MgCu2In2S5 (Cm)

The starting structure is a calculated one, made by putting other elements into a structure from the Materials Project or the Crystallography Open Database and relaxing it with the learned potential PET-OMat.

How was it computed?
The geometry is from r2SCAN (VASP, 500 eV cutoff) under symmetry constraints. Single-point runs followed with the hybrid HSE06 (VASP). Values from PBEsol (GPAW) follow a separate relaxation.

Computing times, on virtual CPUs of a shared Intel Xeon server
Method | k-points | One run
r2SCAN (VASP) | 7×5×7 | not given
r2SCAN (GPAW) | 7×5×7 | 16 min on 8 CPUs
PBEsol (GPAW) | 7×5×7 | 3.8 min on 8 CPUs
HSE06 (VASP) | 4×3×4 | not given
One run is the wall time to compute the 10-atom cell from scratch, at fixed geometry with those k-points, plus any analysis of its bands, orbitals and charges, which differs between methods.

The formation energy's elemental references include the S8 molecule.

Where are the atoms?
data_MgCu2In2S5
_symmetry_space_group_name_H-M 'Cm'
_symmetry_Int_Tables_number 8
_cell_length_a 20.485
_cell_length_b 3.954
_cell_length_c 5.508
_cell_angle_alpha 90
_cell_angle_beta 105.53
_cell_angle_gamma 90
loop_
_atom_site_label
_atom_site_fract_x
_atom_site_fract_y
_atom_site_fract_z
Mg1 0.4042 0 0.416
S1 0.0986 0 0.3342
S2 0.295 0 0.5354
S3 0.4986 0 0.7851
S4 0.6978 0 0.9861
S5 0.9042 0 0.1576
Cu1 0.0001 0 0.0019
Cu2 0.1958 0 0.2017
In1 0.5962 0 0.6079
In2 0.7978 0 0.8183

What is known of its stability?
At 0 K, the machine-learned potential PET-MAD-S 1.6 finds no imaginary vibration in a supercell of 80 atoms.

What does the calculation predict?
Property | Method and value
Band gap (eV) | r2SCAN gives 0.44, HSE06 gives 1.30, PBEsol gives 0.11
Formation energy (eV/atom) | r2SCAN gives −0.833, PBEsol gives −0.688
Volume per atom (Å³) | r2SCAN gives 21.49, PBEsol gives 21.16
Harmonic-mean electron mass (m_e) | r2SCAN gives 0.139

In r2SCAN the gap is nearly direct; the valence edge is mainly Cu d and S p; the conduction edge is mainly S s and In s. HLE16 in the program VASP disagrees on the harmonic-mean electron mass, giving 0.301 m_e.